Relaxed structures: Ta2SnO6

In Ta2SnO6, one Ta atom in 8 was replaced by Sc, Cr or Fe. All runs used one cell of 36 atoms, in which the atoms and the lattice relaxed.

Sc substituting for Ta in Ta2SnO6 (C2/c), 1 in 8, relaxed in r2SCAN:
36
Lattice="-0.13 4.8809 5.6632 -0.3571 -4.8294 5.6096 8.5166 -2.2284 -0.1773" pbc="T T T"
O 0.761 0.728 1.626
O 6.119 -0.032 1.819
O 4.629 -2.582 2.042
Sn 8.372 -3.206 2.522
Ta 5.368 -1.122 3.125
O 3.612 -0.215 3.291
O 2.208 -2.489 3.622
O 7.027 -1.977 3.604
O 1.068 -0.16 4.506
O 5.875 0.21 4.602
O 6.308 -4.821 4.814
O 4.555 -2.137 4.883
O 4.676 2.807 4.901
Ta 2.643 -1.083 4.958
Sn 7.861 -6.222 5.324
Sn 8.154 -1.096 5.338
O 3.51 -4.477 6.009
Ta 5.341 -3.548 5.983
Ta 5.295 1.274 5.988
O 3.482 0.392 6.112
O 6.994 -2.641 6.357
O 2.01 -2.055 6.362
O 6.964 2.171 6.365
O 2.208 2.777 6.487
O 5.832 -0.009 7.446
O 0.981 0.454 7.489
Sc 2.399 -3.514 7.712
O 4.509 -2.532 7.655
Ta 2.565 1.368 7.819
Sn -0.25 -1.128 8.312
Ta 5.181 -1.168 8.751
O 3.533 -0.029 8.971
O 1.997 -2.25 9.242
O 6.892 -1.965 9.207
O 0.807 -0.046 10.303
Ta 2.417 -1.035 10.611

Sc substituting for Ta in Ta2SnO6 (C2/c), 1 in 8, relaxed in PBEsol:
36
Lattice="-0.1342 4.8658 5.6526 -0.371 -4.8179 5.6019 8.4991 -2.2132 -0.1908" pbc="T T T"
O 0.765 0.746 1.631
O 6.118 -0.02 1.814
O 4.605 -2.566 2.026
Sn -0.131 -0.983 2.709
Ta 5.356 -1.115 3.118
O 3.606 -0.196 3.282
O 2.177 -2.458 3.589
O 6.999 -1.982 3.6
O 1.068 -0.134 4.481
O 5.869 0.195 4.603
O 6.26 -4.809 4.785
O 4.521 -2.129 4.862
Ta 2.635 -1.075 4.939
O 4.649 2.79 4.88
Sn 7.83 -6.189 5.307
Sn 8.131 -1.071 5.34
O 3.484 -4.47 5.998
Ta 5.32 -3.529 5.973
Ta 5.281 1.271 5.986
O 3.471 0.383 6.103
O 6.965 -2.634 6.337
O 1.98 -2.057 6.334
O 6.951 2.165 6.354
O 2.179 2.754 6.446
O 5.825 0.002 7.441
O 0.962 0.45 7.455
O 4.473 -2.52 7.627
Sc 2.387 -3.5 7.688
Ta 2.551 1.362 7.791
Sn -0.229 -1.17 8.31
Ta 5.155 -1.165 8.74
O 3.514 -0.015 8.956
O 1.957 -2.214 9.184
O 6.847 -1.984 9.192
O 0.79 -0.037 10.272
Ta 2.4 -1.024 10.586

Cr substituting for Ta in Ta2SnO6 (C2/c), 1 in 8, spin-polarized, relaxed in r2SCAN:
36
Lattice="-0.1649 4.8369 5.5127 -0.1462 -4.8669 5.5394 8.5125 -2.4424 -0.0229" pbc="T T T"
O 7.281 -2.777 0.83
O 1.252 0.441 1.776
O 4.718 -2.751 2.139
Sn 8.421 -3.479 2.735
Ta 5.419 -1.191 3.15
O 3.597 -0.335 3.281
O 7.12 -2.036 3.592
O 2.379 2.19 3.564
O 2.265 -2.659 3.691
O 5.974 -4.689 4.482
O 5.964 0.212 4.474
O 1.036 -0.389 4.596
O 4.611 -2.145 4.907
O 4.65 2.703 4.889
Ta 2.709 -1.193 4.979
Sn 8.259 -1.316 5.424
Sn -0.084 -3.845 5.465
Ta 5.384 -3.649 5.916
Ta 5.441 1.214 5.947
O 3.526 -4.593 6.022
O 3.567 0.275 6.027
O 7.053 -2.836 6.364
O 2.221 -2.262 6.445
O 2.232 2.572 6.414
O 5.869 -5.087 7.228
O 5.909 -0.229 7.231
O 1.014 0.317 7.35
Cr 2.641 -3.63 7.675
O 4.545 -2.771 7.674
Ta 2.641 1.148 7.744
Sn 8.266 -3.62 8.15
Ta 5.371 -1.304 8.663
O 3.509 -0.328 8.776
O 7.075 -2.057 9.128
O 0.942 -0.453 10.096
Ta 2.614 -1.272 10.486

Cr substituting for Ta in Ta2SnO6 (C2/c), 1 in 8, spin-polarized, relaxed in PBEsol:
36
Lattice="-0.1451 4.8275 5.5106 -0.1381 -4.8392 5.5209 8.5151 -2.4228 -0.0053" pbc="T T T"
O 7.288 -2.76 0.841
O 1.367 0.413 1.82
O 4.707 -2.714 2.135
Sn 8.384 -3.512 2.757
Ta 5.435 -1.177 3.171
O 3.605 -0.284 3.294
O 2.416 2.185 3.548
O 7.126 -2.021 3.599
O 2.278 -2.619 3.676
O 5.991 -4.676 4.483
O 5.985 0.21 4.495
O 1.045 -0.376 4.598
O 4.612 -2.125 4.898
O 4.657 2.7 4.886
Ta 2.719 -1.169 4.975
Sn -0.131 -3.74 5.377
Sn 8.286 -1.263 5.445
Ta 5.411 -3.613 5.917
O 3.547 -4.561 6.021
O 3.59 0.277 6.034
Ta 5.472 1.242 5.964
O 7.07 -2.803 6.356
O 2.238 2.561 6.39
O 2.259 -2.253 6.469
O 5.895 -5.035 7.231
O 5.942 -0.193 7.249
O 1.024 0.339 7.339
Cr 2.644 -3.601 7.677
O 4.553 -2.747 7.656
Ta 2.657 1.163 7.721
Sn 8.29 -3.63 8.141
Ta 5.384 -1.3 8.661
O 3.53 -0.308 8.769
O 7.078 -2.056 9.102
O 0.963 -0.44 10.078
Ta 2.639 -1.2 10.474

Fe substituting for Ta in Ta2SnO6 (C2/c), 1 in 8, spin-polarized, relaxed in r2SCAN:
36
Lattice="-0.1604 4.8222 5.498 -0.1337 -4.8483 5.5216 8.5357 -2.4409 -0.0096" pbc="T T T"
O 7.311 -2.757 0.828
O 1.269 0.436 1.801
O 4.722 -2.74 2.136
Sn -0.031 -0.996 2.751
Ta 5.462 -1.196 3.16
O 3.595 -0.317 3.267
O 2.345 2.139 3.513
O 7.148 -2.029 3.585
O 2.277 -2.648 3.672
O 5.952 -4.666 4.462
O 5.975 0.215 4.465
O 1.049 -0.392 4.607
O 4.619 -2.136 4.884
O 4.65 2.689 4.88
Ta 2.741 -1.18 4.957
Sn 0.006 -3.773 5.513
Sn 8.311 -1.306 5.457
Ta 5.416 -3.627 5.919
O 3.51 -4.58 6.031
O 3.583 0.265 6.013
Ta 5.491 1.223 5.956
O 7.063 -2.816 6.339
O 2.263 -2.292 6.433
O 2.238 2.529 6.367
O 5.879 -5.075 7.199
O 5.924 -0.233 7.213
O 1.015 0.315 7.323
Fe 2.72 -3.6 7.643
O 4.54 -2.768 7.659
Ta 2.658 1.129 7.721
Sn 8.315 -3.625 8.19
Ta 5.419 -1.311 8.667
O 3.498 -0.344 8.752
O 7.087 -2.073 9.084
O 0.958 -0.464 10.059
Ta 2.641 -1.259 10.454

Fe substituting for Ta in Ta2SnO6 (C2/c), 1 in 8, spin-polarized, relaxed in PBEsol:
36
Lattice="-0.1567 4.8077 5.4927 -0.137 -4.8295 5.5124 8.5148 -2.4264 -0.0108" pbc="T T T"
O 7.296 -2.734 0.832
O 1.289 0.434 1.803
O 4.699 -2.717 2.128
Sn -0.027 -1.027 2.741
Ta 5.456 -1.19 3.167
O 3.585 -0.284 3.263
O 2.325 2.158 3.493
O 2.257 -2.615 3.65
O 7.128 -2.026 3.584
O 5.946 -4.667 4.468
O 5.977 0.203 4.477
O 1.047 -0.378 4.6
O 4.598 -2.128 4.868
Ta 2.734 -1.163 4.945
O 4.632 2.673 4.866
Sn -0.004 -3.708 5.487
Sn 8.291 -1.268 5.456
Ta 5.402 -3.61 5.915
O 3.505 -4.567 6.028
O 3.584 0.264 6.013
Ta 5.487 1.232 5.962
O 7.043 -2.795 6.341
O 2.213 2.512 6.344
O 2.25 -2.294 6.416
O 5.882 -5.037 7.204
O 5.93 -0.213 7.221
O 1.008 0.314 7.307
Fe 2.709 -3.59 7.626
O 4.511 -2.755 7.642
Ta 2.651 1.13 7.702
Sn -0.21 -1.208 8.188
Ta 5.405 -1.312 8.659
O 3.495 -0.332 8.743
O 7.063 -2.085 9.071
O 0.949 -0.454 10.038
Ta 2.628 -1.243 10.428
